Relaxed structures: Na2Li2TeSe

Films of Na2Li2TeSe with (11-20) faces were cut to different thicknesses. Each has the bulk's composition, and bare surfaces. The in-plane lattice was held at the bulk's, and all atoms relaxed.

The (11-20) surface of Na2Li2TeSe (R3m), 4.7 Å film, relaxed in PBEsol (GPAW):
12
Lattice="8.1548 0.0019 0 -2.7369 7.7087 0 0 0 15.361" pbc="T T F"
Na 6.782 1.169 6.137
Na 1.183 4.767 6.325
Te 3.947 0.102 6.471
Se 6.688 3.918 6.92
Li -1.287 6.499 6.916
Li 4.386 2.823 7.142
Li 3.018 6.678 8.219
Se 8.056 0.064 8.441
Li 0.082 2.644 8.445
Te 2.579 3.957 8.89
Na 2.551 0.912 9.036
Na 5.414 5.023 9.224

The (11-20) surface of Na2Li2TeSe (R3m), 7.1 Å film, relaxed in PBEsol (GPAW):
18
Lattice="8.1548 0.0019 0 -2.7369 7.7087 0 0 0 17.722" pbc="T T F"
Na 1.228 4.742 6.208
Te 4.01 0.059 6.427
Na 6.914 1.047 6.488
Se 6.717 3.895 6.673
Li 4.425 2.765 6.915
Li -1.154 6.451 7.039
Na 2.534 1.029 8.861
Li -0.255 3.16 8.861
Te 2.553 3.956 8.861
Na 5.292 4.918 8.861
Li 2.577 6.885 8.861
Se 5.379 7.677 8.861
Li -1.154 6.451 10.683
Li 4.425 2.765 10.807
Se 6.717 3.895 11.049
Na 6.914 1.047 11.234
Te 4.01 0.059 11.295
Na 1.228 4.742 11.514

The (11-20) surface of Na2Li2TeSe (R3m), 9.4 Å film, relaxed in PBEsol (GPAW):
24
Lattice="8.1548 0.0019 0 -2.7369 7.7087 0 0 0 20.083" pbc="T T F"
Na 6.792 1.087 6.11
Na 1.218 4.8 6.152
Te 3.928 0.099 6.353
Se 6.725 3.91 6.722
Li -1.275 6.489 6.889
Li 4.449 2.787 6.967
Li 0.043 2.744 8.39
Se 8.016 0.065 8.491
Li 2.766 6.821 8.508
Te 2.657 3.93 8.702
Na 2.558 0.909 8.937
Na 5.522 4.916 9.147
Na 6.891 1.061 10.936
Na 1.189 4.764 11.146
Te 4.026 0.075 11.381
Li 4.134 2.966 11.575
Se 6.648 3.919 11.592
Li -1.325 6.598 11.693
Li 3.08 6.642 13.116
Li 0.094 2.635 13.194
Se 8.094 0.056 13.361
Te 2.56 3.953 13.73
Na 2.586 0.946 13.931
Na 5.423 4.941 13.973

The (11-20) surface of Na2Li2TeSe (R3m), 11.8 Å film, relaxed in PBEsol (GPAW):
30
Lattice="8.1548 0.0019 0 -2.7369 7.7087 0 0 0 22.444" pbc="T T F"
Na 1.225 4.735 6.172
Te 4.017 0.052 6.391
Na 6.92 1.045 6.418
Se 6.747 3.876 6.761
Li 4.453 2.77 6.925
Li -1.158 6.434 7.06
Te 2.623 3.93 8.743
Li 2.693 6.854 8.722
Na 2.564 0.992 8.842
Se 5.371 7.696 8.827
Li -0.191 2.984 8.851
Na 5.394 4.894 9.016
Te 4.07 0.041 11.222
Na 6.92 0.985 11.222
Li 4.151 2.897 11.222
Se 6.744 3.838 11.222
Na 1.237 4.788 11.222
Li -1.414 6.733 11.222
Na 5.394 4.894 13.428
Na 2.564 0.992 13.602
Li -0.191 2.984 13.593
Se 5.371 7.696 13.617
Te 2.623 3.93 13.701
Li 2.693 6.854 13.722
Li -1.158 6.434 15.384
Li 4.453 2.77 15.519
Se 6.747 3.876 15.683
Na 6.92 1.045 16.026
Te 4.017 0.052 16.053
Na 1.225 4.735 16.272
